MgCd2BeSe4 (Pm)

This crystal was built from MgCd2HgS4 (Pm; itself made from CdS by substitution) by replacing Hg by Be, then replacing S by Se.

Method
Structure relaxed by r2SCAN in our DFT code. Also run on that structure: the hybrid HSE06 (VASP). Relaxed separately: PBEsol (our DFT code) and the machine-learned potential PET-MAD-S 1.6.

Computing times, on virtual CPUs of a shared Intel Xeon server
Method | k-points | One run
r2SCAN (our DFT code) | 4×6×4 | 2.8 min on 1 CPU
PBEsol (our DFT code) | 4×6×4 | 1.7 min on 1 CPU
HLE17 (VASP) | 4×6×4 | not given
DD-RSH-CAM (our DFT code) | 2×4×2 | 2.4 min on 1 CPU
HSE06 (VASP) | 2×4×2 | not given
PET-MAD-S 1.6 | n/a | under 1 s on 1 CPU
One run is the wall time to compute the 8-atom cell from scratch, at fixed geometry with those k-points, plus any analysis of its bands, orbitals and charges, which differs between methods. One run of DD-RSH-CAM (our DFT code) leaves out the run for its permittivity.

Properties
Property | r2SCAN | HSE06 | PBEsol | PET-MAD-S 1.6
Band gap (eV) | 1.87 | 2.31 | 1.27 | n/a
Formation energy (eV/atom) | −0.918 | n/a | −0.730 | −0.928
Volume per atom (Å³) | 25.03 | n/a | 24.51 | 25.01
Mean static permittivity | 9.0 | n/a | n/a | n/a
Bulk modulus (GPa) | n/a | n/a | 54 | 52
Harmonic-mean electron mass (m_e) | 0.161 | n/a | 0.128 | n/a

In r2SCAN the gap is direct; the valence edge is mainly Se p; the conduction edge is mainly Cd s and Se s.

Stability
At 0 K, r2SCAN finds no imaginary vibration at the zone centre.

Structure
The crystal is monoclinic (Pm). Its primitive cell in extended XYZ format, in Å:
8
Lattice="-0.0016 0 -6.7872 0 -4.0991 0 -7.1972 0 0.0003" pbc="T T T"
Mg -2.4 0 -3.41
Se -5.974 -2.05 -1.156
Se -4.978 0 -4.078
Se -2.441 0 -0.858
Se -0.978 -2.05 -4.125
Cd -4.888 0 -6.712
Cd -1.105 -2.05 -6.758
Be -6.032 -2.05 -3.39

Mg has 4 Se at 2.55 to 2.66 Å; Be has 4 Se at 2.24 to 2.41 Å; Cd has 4 Se at 2.60 to 2.64 Å.